Relaxed structures: BaHfAl4

One point defect at a time was put into strained BaHfAl4: Hf vacancy; Al-on-Hf antisite; Ba interstitial. The perfect cell has 24 atoms. Its lattice was held, and the atoms relaxed.

BaHfAl4 (R3m), under +1% of biaxial strain in the (111) plane, relaxed in PBE (VASP):
{"group": "R3m", "cell": {"a": 5.703, "c": 13.657}, "sites": [["Al", "3a", 0, 0, 0.3757], ["Al", "9b", 0.168, 0.3359, 0.2089], ["Ba", "3a", 0, 0, 0.9991], ["Hf", "3a", 0, 0, 0.7486]]}

A neutral Hf vacancy in BaHfAl4 (R3m), under +1% of biaxial strain in the (111) plane, 24-atom cell, relaxed in PBE (VASP):
{"group": "R3m", "cell": {"a": 11.405, "c": 13.657}, "sites": [["Al", "3a", 0, 0, 0.8717], ["Al", "9b", 0.085, 0.1699, 0.03], ["Al", "9b", 0.1598, 0.0799, 0.7092], ["Al", "9b", 0.1757, 0.3513, 0.21], ["Al", "18c", 0.0097, 0.2703, 0.381], ["Ba", "3a", 0, 0, 0.4715], ["Ba", "9b", 0.1828, 0.3655, 0.8416], ["Hf", "9b", 0.0007, 0.5004, 0.2499]]}

A neutral Al-on-Hf antisite in BaHfAl4 (R3m), under +1% of biaxial strain in the (111) plane, 24-atom cell, relaxed in PBE (VASP):
{"group": "R3m", "cell": {"a": 11.405, "c": 13.657}, "sites": [["Al", "3a", 0, 0, 0.2086], ["Al", "3a", 0, 0, 0.8758], ["Al", "9b", 0.0845, 0.169, 0.0356], ["Al", "9b", 0.1596, 0.0798, 0.7095], ["Al", "9b", 0.1743, 0.3486, 0.2115], ["Al", "18c", 0.0096, 0.2707, 0.3816], ["Ba", "3a", 0, 0, 0.4702], ["Ba", "9b", 0.175, 0.3501, 0.8426], ["Hf", "9b", 0.003, 0.5015, 0.2526]]}

A neutral Ba interstitial in BaHfAl4 (R3m), under +1% of biaxial strain in the (111) plane, 24-atom cell, relaxed in PBE (VASP):
25
Lattice="0 -6.5849 -4.5522 5.7027 3.2925 -4.5522 5.7027 -3.2925 4.5522" pbc="T T T"
Al 5.718 -1.626 -6.366
Al 7.187 -4.086 -6.217
Al 4.057 -4.319 -6.096
Ba 3.099 -1.503 -4.501
Hf 9.784 -4.229 -4.331
Ba 8.184 -1.69 -4.342
Ba 5.48 2.993 -4.342
Al 5.442 -3.396 -3.883
Hf 5.78 0.045 -3.49
Hf 2.747 -4.984 -3.398
Ba 7.84 -5.351 -2.889
Al 4.312 -7.388 -2.364
Al 10.005 -2.466 -1.814
Al 8.609 0.036 -1.665
Al 4.098 -2.611 -1.584
Al 1.381 -2.495 -1.599
Al 2.639 -0.085 -1.584
Al 6.842 -2.558 -1.544
Al 6.754 -7.835 -1.45
Al 5.146 -5.05 -1.45
Ba 5.675 -0.016 -0.281
Al 6.308 -6.236 0.604
Al 2.675 -1.748 0.553
Al 8.334 -1.82 0.669
Hf 5.611 -3.36 1.154
